Relaxed structures: Ge3Si3N8

In Ge3Si3N8, one Ge atom in 6 (site 1 of 2) was replaced by Nb or Sb. All runs used one cell of 28 atoms, in which the atoms and the lattice relaxed.

Nb substituting for Ge (site 1 of 2) in Ge3Si3N8 (C2), 1 in 6, spin-polarized, relaxed in r2SCAN (VASP):
28
Lattice="-4.6592 -0.0053 -4.6907 0.0119 6.6993 -0.0043 4.753 0.0115 -4.7812" pbc="T T T"
Si 0.087 5.903 -9.427
N -0.863 0.229 -8.317
N -1.06 3.055 -8.035
Ge 0.7 3.375 -7.726
Ge 2.382 0.791 -7.112
Ge -2.254 4.08 -7.096
Ge -0.571 0.016 -6.466
N 1.239 6.424 -6.14
N 3.32 1.865 -5.933
N 0.952 3.605 -5.921
N -1.449 5.208 -5.864
N 3.593 4.899 -5.627
N -1.128 1.549 -5.543
Si 1.85 4.984 -5.359
Si -2.866 1.664 -5.223
Si 0.064 2.612 -4.773
Si 3.017 1.71 -4.228
Si -1.774 5.003 -4.163
N 1.299 1.68 -3.987
N -3.497 4.863 -3.86
N 1.551 5.1 -3.67
N -0.864 3.591 -3.625
N -3.177 1.884 -3.541
N -1.237 6.396 -3.301
Nb 0.678 0.057 -2.981
Ge -0.571 3.366 -1.783
N 1.218 3.044 -1.44
N 0.922 0.231 -0.992

Nb substituting for Ge (site 1 of 2) in Ge3Si3N8 (C2), 1 in 6, spin-polarized, relaxed in PBE (VASP):
28
Lattice="-4.686 -0.0012 -4.7169 0.0079 6.7555 -0.0062 4.7958 0.01 -4.8233" pbc="T T T"
Si 0.098 5.958 -9.5
N -0.854 0.236 -8.38
N -1.057 3.081 -8.092
Ge 0.72 3.406 -7.787
Ge 2.412 0.795 -7.168
Ge -2.26 4.111 -7.141
Ge -0.566 0.02 -6.512
N 1.255 6.477 -6.184
N 3.347 1.882 -5.977
N 0.964 3.638 -5.963
N -1.454 5.256 -5.902
N 3.621 4.94 -5.67
N -1.132 1.565 -5.579
Si 1.868 5.026 -5.397
Si -2.882 1.678 -5.262
Si 0.069 2.637 -4.806
Si 3.04 1.722 -4.263
Si -1.779 5.05 -4.191
N 1.307 1.69 -4.014
N -3.516 4.913 -3.885
N -0.866 3.627 -3.652
N 1.567 5.147 -3.694
N -3.195 1.9 -3.567
N -1.225 6.454 -3.32
Nb 0.695 0.051 -3.014
Ge -0.578 3.395 -1.793
N 1.226 3.068 -1.451
N 0.925 0.229 -1.019

Sb substituting for Ge (site 1 of 2) in Ge3Si3N8 (C2), 1 in 6, spin-polarized, relaxed in r2SCAN (VASP):
28
Lattice="-4.625 0.0056 -4.705 0.0092 6.7136 -0.0173 4.7746 0.0189 -4.8524" pbc="T T T"
Si 0.123 5.928 -9.486
N -0.835 0.243 -8.379
N -1.004 3.07 -8.115
Ge 0.755 3.396 -7.802
Ge 2.431 0.791 -7.181
Ge -2.209 4.058 -7.158
Ge -0.551 0.035 -6.521
N 1.272 6.446 -6.223
N 3.362 1.883 -6.016
N 0.967 3.648 -6.002
N -1.436 5.228 -5.931
N 3.622 4.918 -5.716
N -3.697 0.239 -5.572
N -1.102 1.576 -5.591
Si 1.882 5.008 -5.434
Si -2.825 1.682 -5.214
Si 0.077 2.67 -4.848
Si 3.039 1.723 -4.313
Si -1.76 5.029 -4.222
N 1.321 1.753 -4.119
N -3.471 4.872 -3.873
N -0.856 3.62 -3.674
N 1.562 5.039 -3.741
N -3.131 1.902 -3.532
N -1.215 6.426 -3.36
Sb 0.754 0.061 -2.981
Ge -0.561 3.378 -1.819
N 1.226 3.028 -1.468

Sb substituting for Ge (site 1 of 2) in Ge3Si3N8 (C2), 1 in 6, spin-polarized, relaxed in PBE (VASP):
28
Lattice="-4.6781 0.0008 -4.7405 0.0131 6.7659 -0.0142 4.8199 0.0195 -4.8796" pbc="T T T"
Si 0.124 5.977 -9.555
N -0.847 0.243 -8.438
N -1.018 3.085 -8.166
Ge 0.754 3.421 -7.852
Ge 2.437 0.797 -7.223
Ge -2.235 4.082 -7.205
Ge -0.562 0.028 -6.561
N 1.279 6.493 -6.249
N 3.394 1.891 -6.052
N 0.983 3.674 -6.036
N -1.451 5.257 -5.97
N 3.66 4.962 -5.748
N -3.722 0.237 -5.631
N -1.109 1.588 -5.62
Si 1.906 5.045 -5.463
Si -2.85 1.691 -5.249
Si 0.083 2.692 -4.873
Si 3.071 1.736 -4.335
Si -1.792 5.059 -4.253
N 1.342 1.776 -4.126
N -3.517 4.905 -3.909
N 1.588 5.08 -3.758
N -0.865 3.649 -3.697
N -3.17 1.916 -3.559
N -1.267 6.468 -3.389
Sb 0.724 0.059 -3.013
Ge -0.564 3.401 -1.827
N 1.242 3.049 -1.472
